Computed properties of ZrTiPt2Ni2Cd2 (P-4m2)

This crystal was modelled from TiPtNiZn (I-4m2) by replacing Zn by Cd, then making a 1 + 1 superlattice of Ti and Zr (001) planes.

How was it computed?
The geometry is from PBEsol (VASP, 450 eV cutoff) under symmetry constraints. Single-point runs followed with r2SCAN (Quantum ESPRESSO). Values from the machine-learned potential MACE-MPA-0 follow a separate relaxation.

Computing times, on virtual CPUs of a shared Intel Xeon server
Method | k-points | One run
PBEsol (VASP) | 10×10×5 | not given
r2SCAN (Quantum ESPRESSO) | 10×10×5 | 7.7 min on 16 CPUs
r2SCAN-L (VASP) | 10×10×5 | not given
MACE-MPA-0 | n/a | under 1 s on 1 CPU
One run is the wall time to compute the 8-atom cell from scratch, at fixed geometry with those k-points, plus any analysis of its bands, orbitals and charges, which differs between methods.

The properties listed below are for a state with no moment on Ni. The density of states is a broadened average over interpolated bands, and can be 20% or more from the value at the Fermi level itself.

Where are the atoms?
The crystal is tetragonal (P-4m2). Its primitive cell in POSCAR format:
ZrTiPt2Ni2Cd2
1.0
0 -4.1136 0
-4.1136 0 0
0 0 -7.323
Zr Ti Ni Cd Pt
1 1 2 2 2
Direct
0 0 0
0.5 0.5 0.5
0 0.5 0.7414
0.5 0 0.2586
0.5 0.5 0
0 0 0.5
0.5 0 0.7426
0 0.5 0.2574

What does the calculation predict?
Property | Method and value
Formation energy (eV/atom) | PBEsol gives −0.462, MACE-MPA-0 gives −0.465
Volume per atom (Å³) | PBEsol gives 15.49, MACE-MPA-0 gives 16.20
Bulk modulus (GPa) | MACE-MPA-0 gives 150
Density of states within 0.4 eV of E_F (states/eV per atom) | PBEsol gives 0.74, r2SCAN gives 0.65

It has no band gap in PBEsol.

What is known of its stability?
At 0 K, MACE-MPA-0 finds it unstable, with imaginary vibration in a supercell of 32 atoms (down to 35i cm⁻¹).